Trigonal In5Al2Sb7 from first principles

This crystal was derived from In5Ga2Sb7 (R3m; itself made from InSb by substitution) by replacing Ga by Al.

We optimised the atoms and lattice with plane-wave PBE in VASP, keeping the symmetry. For comparison we relaxed it with the machine-learned potential MACE-MPA-0.

Computing times, on virtual CPUs of a shared server
Method | k-points | One run
PBE (VASP) | 7×7×7 | 3 min on 12 CPUs
MACE-MPA-0 | n/a | under 1 s on 1 CPU
One run is the wall time to compute the 14-atom cell from scratch, at fixed geometry with those k-points, plus any analysis of its bands, orbitals and charges, which differs between methods.

Method | Formation energy (eV/atom) | Volume per atom (Å³) | Bulk modulus (GPa)
PBE | −0.121 | 34.61 | n/a
MACE-MPA-0 | −0.119 | 34.25 | 42

It has no band gap in PBE.

At 0 K, MACE-MPA-0 finds no imaginary vibration in a supercell of 56 atoms.

The crystal is trigonal (R3m). Its primitive cell in POSCAR format:
In5Al2Sb7
1.0
4.6083 0 0
-2.3041 -3.9909 0
0 2.6606 -26.3441
Al In Sb
2 5 7
Direct
0.1431 0.2862 0.4294
0.2853 0.5707 0.856
0.9988 0.9976 0.9964
0.7143 0.4286 0.143
0.4299 0.8598 0.2897
0.8566 0.7132 0.5698
0.5721 0.1442 0.7163
0.035 0.07 0.105
0.7505 0.5011 0.2516
0.4663 0.9326 0.3989
0.1772 0.3545 0.5317
0.8928 0.7856 0.6783
0.6085 0.217 0.8255
0.3195 0.6389 0.9584

Al has 4 Sb at 2.70 to 2.78 Å; In has 4 Sb at 2.84 to 2.88 Å.